Relaxed structures from a DFT study of interstitial Mo in In2O3 (Ia-3)

They can include metastable forms and reference structures, such as a clean host or a free molecule. Learned potentials proposed many of the starting structures, and made any amorphous part.

A periodic cell (In32MoO48, charge +6), relaxed in DD-RSH-CAM:
81
Lattice="0 0 -10.1568 0 10.1568 0 10.1568 0 0" pbc="T T T"
In 5.118 5.135 -10.14
In 7.549 7.169 -10.145
O 6.469 3.744 -9.161
Mo 1.101 1.096 -9.056
O 3.112 1.341 -9.149
O 1.387 6.415 -9.143
O 8.687 8.686 -9.138
O 1.271 9.453 -8.974
O 9.459 1.166 -8.883
O 6.422 1.008 -8.77
O 1.008 3.103 -8.805
O 8.81 5.939 -8.758
O 6.045 6.5 -8.781
O 4.063 8.776 -8.798
O 3.749 4.136 -8.679
In 5.147 2.627 -7.865
In 10.028 7.445 -7.874
In 7.258 5.093 -7.576
In 7.921 10.102 -7.59
In 2.291 5.141 -7.522
In 3.157 10.089 -7.432
In 5.127 7.595 -7.233
O 1.345 0.997 -7.029
In 10.097 2.713 -6.991
O 3.783 6.082 -6.45
O 6.42 9.196 -6.488
O 4.142 1.469 -6.408
O 6.088 3.7 -6.374
O 8.798 4.187 -6.414
O 0.995 6.465 -6.407
O 9.182 8.739 -6.428
O 8.778 1.351 -6.091
O 1.476 3.745 -6.014
O 6.523 6.438 -6.037
O 3.743 8.791 -5.961
In 2.58 7.251 -5.057
In 5.141 0.01 -5.039
In 2.632 2.283 -5.012
In 7.6 2.917 -5.03
In 0.016 5.113 -5.016
In 5.132 5.126 -5.024
In 7.603 7.944 -5.048
In 10.076 10.12 -5.03
O 1.399 8.803 -4.211
O 6.504 1.369 -4.111
O 3.705 3.775 -4.069
O 8.738 6.419 -4.103
O 3.749 0.988 -3.688
O 1.013 1.38 -3.733
O 9.201 3.664 -3.737
O 1.375 6.04 -3.65
O 4.119 6.516 -3.712
O 6.054 8.732 -3.732
O 6.443 4.113 -3.633
O 8.817 9.18 -3.595
In 0.011 7.544 -2.982
In 5.097 2.573 -2.899
In 2.283 10.021 -2.707
In 7.175 0.006 -2.608
In 2.923 5.12 -2.556
In 7.948 5.104 -2.555
In 10.106 2.561 -2.236
In 5.109 7.597 -2.208
O 8.69 1.013 -1.469
O 1.018 8.682 -1.463
O 4.194 3.736 -1.358
O 1.357 4.056 -1.373
O 6.424 6.048 -1.418
O 3.729 9.176 -1.411
O 5.944 1.392 -1.347
O 9.184 6.559 -1.341
O 8.745 3.724 -0.974
O 3.668 6.413 -0.955
O 6.564 8.811 -0.972
O 1.17 1.26 -0.696
In 9.595 9.591 -0.56
In 7.448 2.278 -0.129
In 2.723 3.157 -0.058
In 10.125 5.127 -0.085
In 2.567 7.916 -0.048
In 5.131 10.066 -0.03

A periodic cell (In32MoO48, charge +5, net moment 1 μB), relaxed in DD-RSH-CAM:
81
Lattice="0 0 -10.1568 0 10.1568 0 10.1568 0 0" pbc="T T T"
In 5.113 5.144 -10.148
O 3.275 1.341 -9.17
O 6.45 3.737 -9.175
O 8.717 8.67 -9.168
O 1.372 6.437 -9.144
Mo 1.198 1.152 -8.983
O 1.354 9.513 -8.949
O 6.425 1.001 -8.777
O 9.413 1.189 -8.834
O 1.08 3.122 -8.757
O 8.806 5.915 -8.762
O 6.059 6.504 -8.793
O 4.066 8.76 -8.788
O 3.731 4.141 -8.724
In 5.116 2.605 -7.903
In 10.013 7.42 -7.876
In 7.243 5.075 -7.589
In 7.958 10.125 -7.617
In 2.271 5.104 -7.537
In 3.161 10.077 -7.412
In 5.133 7.592 -7.244
In 10.047 2.668 -6.995
O 1.345 0.98 -6.841
O 3.767 6.069 -6.466
O 9.196 8.73 -6.452
O 6.439 9.199 -6.506
O 4.159 1.454 -6.411
O 6.069 3.685 -6.395
O 8.781 4.172 -6.413
O 0.989 6.437 -6.413
O 8.742 1.342 -6.039
O 1.436 3.73 -6.017
O 6.52 6.43 -6.044
O 3.758 8.772 -5.956
In 2.569 7.242 -5.064
In 7.614 7.948 -5.067
In 10.11 10.126 -5.064
In 5.154 0.006 -5.044
In 2.597 2.247 -5.042
In 7.59 2.907 -5.023
In 0.011 5.096 -5.007
In 5.118 5.111 -5.041
O 1.407 8.8 -4.201
O 6.498 1.362 -4.098
O 3.682 3.757 -4.092
O 8.736 6.415 -4.108
O 3.739 0.976 -3.705
O 1.007 1.376 -3.713
O 9.202 3.652 -3.716
O 4.119 6.511 -3.722
O 6.055 8.724 -3.737
O 6.434 4.112 -3.644
O 1.363 6.051 -3.646
O 8.808 9.18 -3.647
In 10.146 7.567 -2.965
In 5.085 2.561 -2.917
In 2.257 10.045 -2.685
In 2.916 5.126 -2.569
In 7.949 5.089 -2.552
In 7.181 10.144 -2.599
In 10.126 2.543 -2.2
In 5.093 7.607 -2.206
O 8.667 1.01 -1.489
O 4.203 3.757 -1.395
O 1.368 4.1 -1.369
O 6.421 6.052 -1.427
O 9.173 6.52 -1.362
O 0.982 8.7 -1.438
O 3.701 9.183 -1.412
O 5.932 1.404 -1.344
O 8.75 3.712 -0.956
O 3.659 6.426 -0.958
O 6.505 8.81 -0.969
O 1.19 1.351 -0.727
In 9.682 9.751 -0.453
In 7.469 2.255 -0.107
In 2.742 3.11 -0.126
In 10.13 5.126 -0.091
In 7.558 7.194 -0.014
In 2.552 7.93 -0.041
In 5.083 10.103 -0.021

A periodic cell (In32MoO48, charge +4, net moment 2 μB), relaxed in DD-RSH-CAM:
81
Lattice="0 0 -10.1568 0 10.1568 0 10.1568 0 0" pbc="T T T"
O 3.392 1.337 -9.197
O 6.475 3.731 -9.182
O 1.392 6.402 -9.161
O 8.685 8.694 -9.165
Mo 1.213 1.213 -9.001
O 1.333 9.393 -8.899
O 6.408 0.998 -8.759
O 9.311 1.291 -8.815
O 1.038 3.215 -8.793
O 8.818 5.96 -8.761
O 6.062 6.494 -8.804
O 4.101 8.737 -8.796
O 3.742 4.144 -8.74
In 5.095 2.578 -7.928
In 10.075 7.508 -7.923
In 2.251 5.098 -7.561
In 7.244 5.081 -7.607
In 7.952 10.145 -7.611
In 3.095 10.043 -7.472
In 5.129 7.591 -7.253
In 10.003 2.672 -7.058
O 1.328 1.008 -6.837
O 3.756 6.059 -6.482
O 9.195 8.751 -6.454
O 6.436 9.196 -6.5
O 4.122 1.421 -6.425
O 6.046 3.674 -6.412
O 8.759 4.182 -6.421
O 0.985 6.474 -6.43
O 6.509 6.431 -6.052
O 8.728 1.359 -6.022
O 1.406 3.742 -6.044
O 3.736 8.771 -5.98
In 5.127 0.004 -5.055
In 2.582 2.243 -5.078
In 5.102 5.104 -5.061
In 2.559 7.25 -5.076
In 7.609 7.96 -5.077
In 10.115 10.139 -5.077
In 7.574 2.912 -5.033
In 0 5.111 -5.038
O 1.406 8.813 -4.194
O 6.485 1.359 -4.102
O 3.671 3.752 -4.112
O 8.731 6.425 -4.118
O 3.732 0.984 -3.695
O 1.005 1.394 -3.732
O 9.192 3.667 -3.727
O 6.428 4.117 -3.656
O 1.355 6.057 -3.666
O 4.112 6.512 -3.732
O 6.047 8.735 -3.738
O 8.805 9.187 -3.658
In 10.141 7.58 -2.969
In 5.091 2.554 -2.915
In 2.244 10.071 -2.661
In 2.912 5.128 -2.581
In 7.953 5.09 -2.558
In 7.197 10.149 -2.586
In 10.13 2.552 -2.22
In 5.087 7.617 -2.206
O 8.727 0.989 -1.48
O 4.205 3.756 -1.409
O 1.377 4.089 -1.396
O 6.426 6.055 -1.436
O 9.181 6.516 -1.363
O 0.988 8.695 -1.449
O 3.707 9.193 -1.414
O 5.992 1.417 -1.343
O 8.765 3.714 -0.968
O 3.662 6.436 -0.967
O 6.501 8.815 -0.973
O 1.28 1.324 -0.759
In 9.749 9.756 -0.384
In 2.748 3.099 -0.129
In 10.135 5.109 -0.072
In 7.551 2.224 -0.046
In 5.123 5.134 -0.004
In 7.566 7.202 -0.02
In 2.557 7.95 -0.023
In 5.078 10.135 -0.023

A periodic cell (In32MoO48, charge +3, net moment 3 μB), relaxed in DD-RSH-CAM:
81
Lattice="0 0 -10.1568 0 10.1568 0 10.1568 0 0" pbc="T T T"
O 3.419 1.331 -9.178
O 6.481 3.728 -9.184
O 1.406 6.406 -9.168
O 8.692 8.732 -9.177
Mo 1.224 1.222 -8.941
O 6.408 0.994 -8.758
O 9.302 1.327 -8.808
O 0.983 3.415 -8.831
O 3.736 4.114 -8.77
O 6.06 6.484 -8.812
O 4.122 8.725 -8.789
O 1.356 9.299 -8.831
O 8.82 5.995 -8.749
In 5.072 2.561 -7.943
In 10.123 7.562 -7.946
In 2.22 5.072 -7.601
In 7.244 5.085 -7.616
In 7.949 10.15 -7.609
In 3.07 9.999 -7.465
In 5.126 7.575 -7.255
In 10 2.697 -7.093
O 1.332 0.983 -6.743
O 3.739 6.038 -6.502
O 9.194 8.757 -6.452
O 6.434 9.191 -6.497
O 4.115 1.392 -6.427
O 6.038 3.66 -6.424
O 8.749 4.189 -6.422
O 0.98 6.481 -6.434
O 8.726 1.373 -6.042
O 1.393 3.736 -6.049
O 6.502 6.424 -6.049
O 3.741 8.748 -5.973
In 2.562 2.219 -5.091
In 5.086 5.085 -5.077
In 2.547 7.244 -5.076
In 7.617 7.962 -5.082
In 10.14 10.148 -5.092
In 7.576 2.907 -5.037
In 10.153 5.114 -5.046
In 5.118 10.152 -5.049
O 1.414 8.819 -4.166
O 6.486 1.35 -4.103
O 3.66 3.738 -4.125
O 8.729 6.429 -4.11
O 0.994 1.405 -3.755
O 3.729 0.979 -3.682
O 9.192 3.666 -3.73
O 6.425 4.114 -3.661
O 1.351 6.06 -3.677
O 4.115 6.501 -3.738
O 6.053 8.729 -3.734
O 8.812 9.192 -3.661
In 10.146 7.585 -2.955
In 5.086 2.546 -2.919
In 2.907 5.125 -2.587
In 2.217 10.123 -2.599
In 7.207 10.145 -2.578
In 7.962 5.081 -2.546
In 10.151 2.554 -2.214
In 5.081 7.617 -2.201
O 8.735 0.985 -1.471
O 4.19 3.74 -1.415
O 1.374 4.122 -1.437
O 6.429 6.052 -1.433
O 9.192 6.502 -1.351
O 0.984 8.693 -1.428
O 3.711 9.193 -1.405
O 5.996 1.413 -1.344
O 8.758 3.711 -0.969
O 3.666 6.433 -0.971
O 6.503 8.811 -0.971
O 1.333 1.357 -0.862
In 9.806 9.807 -0.354
In 2.698 3.069 -0.163
In 7.563 2.217 -0.04
In 5.114 5.117 -0.01
In 10.149 5.07 -0.023
In 7.585 7.206 -0.017
In 2.554 7.949 -0.012
In 5.071 10.139 -0.014

A periodic cell (In32MoO48, charge +2, net moment 2 μB), relaxed in DD-RSH-CAM:
81
Lattice="0 0 -10.1568 0 10.1568 0 10.1568 0 0" pbc="T T T"
O 3.424 1.325 -9.172
O 6.489 3.739 -9.177
O 1.417 6.412 -9.161
O 8.692 8.742 -9.157
Mo 1.22 1.218 -8.945
O 9.301 1.348 -8.8
O 0.991 3.423 -8.836
O 3.746 4.117 -8.763
O 6.07 6.492 -8.803
O 4.131 8.727 -8.781
O 1.363 9.3 -8.813
O 6.413 1.002 -8.746
O 8.829 6.006 -8.74
In 5.079 2.567 -7.934
In 10.135 7.575 -7.934
In 7.955 0.005 -7.598
In 2.229 5.078 -7.596
In 7.255 5.09 -7.61
In 3.067 10.004 -7.457
In 5.132 7.582 -7.248
In 10.005 2.705 -7.096
O 1.326 0.99 -6.74
O 3.748 6.044 -6.495
O 6.438 9.198 -6.488
O 4.118 1.4 -6.417
O 6.045 3.667 -6.415
O 8.757 4.198 -6.412
O 0.986 6.488 -6.423
O 9.195 8.759 -6.436
O 8.728 1.381 -6.032
O 1.401 3.745 -6.045
O 6.511 6.43 -6.041
O 3.751 8.757 -5.964
In 10.149 0 -5.089
In 2.567 2.229 -5.084
In 5.094 5.093 -5.069
In 2.553 7.254 -5.072
In 7.625 7.967 -5.071
In 5.124 0.004 -5.04
In 7.583 2.914 -5.031
In 0.005 5.122 -5.039
O 1.423 8.829 -4.156
O 6.493 1.359 -4.093
O 3.668 3.747 -4.118
O 8.736 6.436 -4.101
O 1.002 1.417 -3.751
O 3.739 0.986 -3.674
O 9.198 3.675 -3.725
O 6.43 4.12 -3.652
O 1.36 6.07 -3.67
O 4.122 6.51 -3.732
O 6.062 8.736 -3.727
O 8.822 9.204 -3.646
In 5.09 2.552 -2.908
In 10.154 7.594 -2.948
In 2.915 5.131 -2.58
In 2.228 10.136 -2.586
In 7.215 10.154 -2.569
In 7.968 5.092 -2.538
In 0.006 2.564 -2.208
In 5.093 7.624 -2.195
O 8.744 1.004 -1.47
O 4.199 3.75 -1.406
O 1.382 4.131 -1.435
O 6.436 6.061 -1.427
O 1.005 8.692 -1.419
O 3.727 9.194 -1.403
O 6.007 1.422 -1.334
O 9.204 6.516 -1.341
O 8.76 3.726 -0.969
O 3.675 6.437 -0.965
O 6.517 8.822 -0.958
O 1.352 1.363 -0.864
In 9.8 9.799 -0.361
In 2.706 3.066 -0.159
In 7.576 2.228 -0.028
In 0.001 5.074 -0.014
In 5.123 5.124 -0.001
In 7.594 7.214 -0.009
In 2.565 7.955 -0.001
In 5.074 10.148 -0.005

A periodic cell (In32MoO48, charge +5, net moment 1 μB), relaxed in HSE06:
81
Lattice="0 0 -10.1568 0 10.1568 0 10.1568 0 0" pbc="T T T"
In 5.117 5.136 -10.148
O 3.291 1.313 -9.184
O 6.47 3.738 -9.173
O 1.388 6.415 -9.145
O 8.7 8.683 -9.144
Mo 1.188 1.15 -9.011
O 9.377 1.225 -8.871
O 1.298 9.483 -8.901
O 6.407 1 -8.755
O 1.084 3.082 -8.773
O 8.817 5.926 -8.762
O 6.05 6.507 -8.797
O 4.041 8.743 -8.774
O 3.73 4.116 -8.738
In 5.104 2.588 -7.906
In 10.031 7.449 -7.881
In 2.274 5.1 -7.55
In 7.241 5.078 -7.595
In 7.943 10.129 -7.609
In 3.115 10.053 -7.396
In 5.128 7.589 -7.24
In 10.027 2.665 -7.013
O 1.32 0.957 -6.805
O 3.771 6.059 -6.479
O 6.424 9.2 -6.505
O 4.135 1.444 -6.405
O 6.055 3.672 -6.395
O 8.778 4.186 -6.428
O 0.996 6.466 -6.41
O 9.196 8.736 -6.437
O 8.719 1.346 -6.05
O 1.429 3.739 -6.047
O 6.527 6.428 -6.043
O 3.75 8.764 -5.936
In 2.582 2.244 -5.054
In 2.566 7.244 -5.053
In 7.615 7.957 -5.062
In 10.129 10.14 -5.075
In 5.141 0.006 -5.037
In 7.583 2.911 -5.031
In 0.011 5.104 -5.022
In 5.115 5.109 -5.047
O 1.417 8.815 -4.177
O 6.501 1.358 -4.104
O 3.668 3.76 -4.109
O 8.732 6.42 -4.114
O 3.739 0.98 -3.678
O 1.005 1.401 -3.729
O 9.201 3.656 -3.732
O 4.123 6.517 -3.724
O 6.055 8.721 -3.732
O 6.432 4.117 -3.642
O 1.356 6.045 -3.642
O 8.823 9.201 -3.624
In 10.152 7.58 -2.973
In 5.093 2.555 -2.924
In 2.92 5.123 -2.576
In 7.953 5.097 -2.555
In 2.245 10.08 -2.636
In 7.18 10.152 -2.59
In 10.133 2.554 -2.217
In 5.095 7.614 -2.199
O 8.696 1.029 -1.498
O 4.228 3.757 -1.411
O 1.378 4.085 -1.376
O 6.422 6.053 -1.434
O 9.182 6.554 -1.355
O 0.997 8.683 -1.411
O 3.715 9.186 -1.4
O 5.95 1.414 -1.331
O 8.764 3.73 -0.953
O 3.658 6.415 -0.958
O 6.528 8.829 -0.949
O 1.267 1.303 -0.778
In 9.652 9.715 -0.473
In 2.771 3.07 -0.164
In 7.508 2.247 -0.078
In 10.143 5.14 -0.097
In 7.557 7.193 -0.008
In 2.558 7.919 -0.032
In 5.073 10.119 -0.003

A periodic cell (In32MoO48, charge +4, net moment 2 μB), relaxed in HSE06:
81
Lattice="0 0 -10.1568 0 10.1568 0 10.1568 0 0" pbc="T T T"
O 6.486 3.731 -9.17
O 1.405 6.416 -9.152
O 8.687 8.724 -9.158
O 3.227 1.336 -9.139
Mo 1.204 1.14 -8.958
O 6.394 0.995 -8.751
O 9.379 1.284 -8.843
O 1 3.326 -8.848
O 3.742 4.095 -8.757
O 6.05 6.498 -8.807
O 4.074 8.748 -8.775
O 1.304 9.378 -8.838
O 8.821 5.969 -8.744
In 5.089 2.583 -7.908
In 10.084 7.515 -7.913
In 2.242 5.071 -7.587
In 7.248 5.085 -7.601
In 7.94 10.137 -7.599
In 3.074 10.005 -7.391
In 5.126 7.575 -7.245
In 10.029 2.693 -7.08
O 1.32 0.954 -6.762
O 3.754 6.037 -6.499
O 6.424 9.192 -6.5
O 4.127 1.412 -6.414
O 6.052 3.661 -6.399
O 8.769 4.188 -6.429
O 0.986 6.474 -6.421
O 9.193 8.743 -6.437
O 8.725 1.362 -6.065
O 1.42 3.733 -6.048
O 6.518 6.421 -6.041
O 3.755 8.74 -5.934
In 2.571 2.229 -5.068
In 5.101 5.094 -5.058
In 2.55 7.236 -5.062
In 7.62 7.953 -5.068
In 10.138 10.144 -5.08
In 7.59 2.905 -5.032
In 0.004 5.104 -5.036
In 5.133 10.154 -5.034
O 1.424 8.821 -4.163
O 6.503 1.349 -4.1
O 3.664 3.747 -4.117
O 8.728 6.418 -4.107
O 0.997 1.408 -3.755
O 3.738 0.976 -3.673
O 9.2 3.653 -3.733
O 1.353 6.049 -3.665
O 4.122 6.508 -3.733
O 6.057 8.714 -3.73
O 6.428 4.11 -3.643
O 8.825 9.195 -3.633
In 10.153 7.573 -2.958
In 5.089 2.548 -2.917
In 2.914 5.124 -2.585
In 2.227 10.118 -2.597
In 7.197 10.141 -2.583
In 7.964 5.081 -2.544
In 10.15 2.552 -2.214
In 5.09 7.605 -2.198
O 8.711 1.007 -1.483
O 4.2 3.734 -1.404
O 1.361 4.128 -1.444
O 6.426 6.043 -1.433
O 1.001 8.673 -1.414
O 3.722 9.189 -1.393
O 5.963 1.405 -1.328
O 9.2 6.516 -1.339
O 8.751 3.714 -0.96
O 3.662 6.418 -0.961
O 6.528 8.81 -0.958
O 1.322 1.336 -0.853
In 9.734 9.755 -0.429
In 2.686 3.082 -0.178
In 7.527 2.233 -0.067
In 5.115 5.114 0
In 10.151 5.071 -0.03
In 7.582 7.189 -0.011
In 2.555 7.927 -0.021
In 5.09 10.103 -0.007

A periodic cell (In32MoO48, charge +5, net moment 1 μB), relaxed in DD-RSH-CAM:
81
Lattice="0 0 -10.1568 0 10.1568 0 10.1568 0 0" pbc="T T T"
In 5.114 5.139 -10.151
O 3.284 1.331 -9.182
O 6.456 3.735 -9.176
O 8.712 8.669 -9.153
O 1.372 6.426 -9.147
Mo 1.196 1.165 -9.006
O 9.392 1.204 -8.858
O 1.326 9.515 -8.913
O 6.413 1.001 -8.77
O 8.805 5.924 -8.77
O 6.053 6.498 -8.794
O 4.05 8.753 -8.782
O 1.095 3.05 -8.739
O 3.721 4.13 -8.737
In 5.108 2.593 -7.906
In 10.014 7.427 -7.875
In 7.243 5.071 -7.596
In 7.951 10.122 -7.612
In 2.279 5.113 -7.535
In 3.133 10.061 -7.407
In 5.133 7.59 -7.241
In 10.045 2.649 -6.984
O 1.34 0.955 -6.807
O 3.77 6.067 -6.467
O 6.435 9.196 -6.501
O 4.147 1.441 -6.41
O 6.059 3.678 -6.4
O 8.78 4.168 -6.422
O 0.994 6.457 -6.411
O 9.193 8.731 -6.441
O 8.732 1.339 -6.04
O 1.432 3.739 -6.036
O 6.52 6.427 -6.048
O 3.758 8.765 -5.95
In 2.591 2.24 -5.051
In 2.57 7.249 -5.054
In 7.612 7.952 -5.065
In 10.125 10.124 -5.069
In 5.144 0.003 -5.04
In 7.582 2.909 -5.028
In 0.009 5.102 -5.018
In 5.113 5.106 -5.049
O 1.412 8.807 -4.176
O 6.494 1.361 -4.099
O 3.675 3.755 -4.103
O 8.739 6.422 -4.114
O 3.738 0.978 -3.688
O 1.003 1.391 -3.722
O 9.197 3.662 -3.723
O 6.432 4.113 -3.652
O 4.12 6.508 -3.723
O 6.058 8.728 -3.732
O 1.36 6.051 -3.65
O 8.817 9.188 -3.636
In 10.15 7.581 -2.972
In 5.089 2.556 -2.921
In 2.918 5.126 -2.576
In 7.944 5.098 -2.562
In 2.246 10.072 -2.649
In 7.186 10.151 -2.593
In 10.121 2.552 -2.209
In 5.093 7.612 -2.207
O 8.687 1.018 -1.484
O 4.21 3.759 -1.409
O 1.371 4.097 -1.359
O 6.42 6.056 -1.429
O 9.164 6.551 -1.368
O 0.991 8.694 -1.417
O 3.711 9.185 -1.405
O 5.95 1.408 -1.342
O 8.758 3.73 -0.96
O 3.663 6.423 -0.963
O 6.518 8.822 -0.963
O 1.246 1.327 -0.76
In 9.677 9.736 -0.445
In 7.494 2.251 -0.09
In 2.758 3.088 -0.149
In 10.125 5.161 -0.116
In 7.549 7.199 -0.01
In 2.561 7.924 -0.041
In 5.081 10.114 -0.018

A periodic cell (In32MoO48, charge +6), relaxed in r2SCAN:
81
Lattice="0 0 -10.1568 0 10.1568 0 10.1568 0 0" pbc="T T T"
In 5.121 5.133 -10.136
In 7.558 7.163 -10.142
O 3.152 1.305 -9.153
O 6.481 3.747 -9.158
Mo 1.104 1.099 -9.054
O 1.4 6.406 -9.143
O 8.673 8.693 -9.123
O 1.249 9.412 -8.962
O 9.418 1.179 -8.906
O 6.414 1.008 -8.757
O 1.005 3.142 -8.842
O 6.037 6.516 -8.786
O 4.054 8.754 -8.786
O 3.752 4.116 -8.687
O 8.824 5.928 -8.747
In 5.134 2.606 -7.869
In 10.044 7.467 -7.876
In 7.245 5.099 -7.578
In 7.917 10.116 -7.599
In 2.287 5.128 -7.542
In 3.123 10.051 -7.405
In 5.125 7.594 -7.228
O 1.311 0.995 -6.992
In 10.06 2.739 -7.026
O 3.788 6.066 -6.465
O 6.408 9.207 -6.498
O 4.122 1.461 -6.405
O 6.071 3.685 -6.368
O 8.785 4.218 -6.419
O 0.998 6.476 -6.404
O 9.194 8.75 -6.423
O 8.756 1.362 -6.1
O 1.468 3.748 -6.034
O 6.537 6.438 -6.028
O 3.739 8.777 -5.93
In 2.578 7.239 -5.05
In 5.138 0.014 -5.035
In 2.612 2.279 -5.025
In 7.598 2.922 -5.032
In 0.019 5.117 -5.019
In 5.135 5.129 -5.022
In 7.611 7.957 -5.048
In 10.093 10.146 -5.047
O 1.41 8.817 -4.222
O 6.52 1.364 -4.119
O 3.69 3.781 -4.085
O 8.728 6.419 -4.107
O 3.752 0.992 -3.675
O 1.013 1.394 -3.741
O 9.213 3.654 -3.748
O 4.128 6.53 -3.712
O 6.049 8.722 -3.732
O 6.443 4.122 -3.62
O 1.369 6.031 -3.634
O 8.828 9.204 -3.581
In 0.014 7.554 -2.988
In 5.104 2.572 -2.912
In 2.28 10.037 -2.684
In 7.169 0.009 -2.598
In 2.927 5.118 -2.557
In 7.961 5.104 -2.546
In 10.12 2.551 -2.241
In 5.109 7.605 -2.195
O 8.699 1.029 -1.482
O 1.033 8.668 -1.455
O 4.225 3.733 -1.372
O 1.368 4.047 -1.395
O 6.424 6.044 -1.428
O 3.733 9.188 -1.399
O 5.932 1.403 -1.333
O 9.207 6.571 -1.33
O 8.756 3.729 -0.963
O 3.658 6.402 -0.943
O 6.576 8.822 -0.948
O 1.185 1.239 -0.738
In 9.571 9.567 -0.584
In 7.471 2.276 -0.114
In 2.75 3.122 -0.096
In 10.151 5.108 -0.068
In 2.557 7.911 -0.034
In 5.112 10.084 -0.003
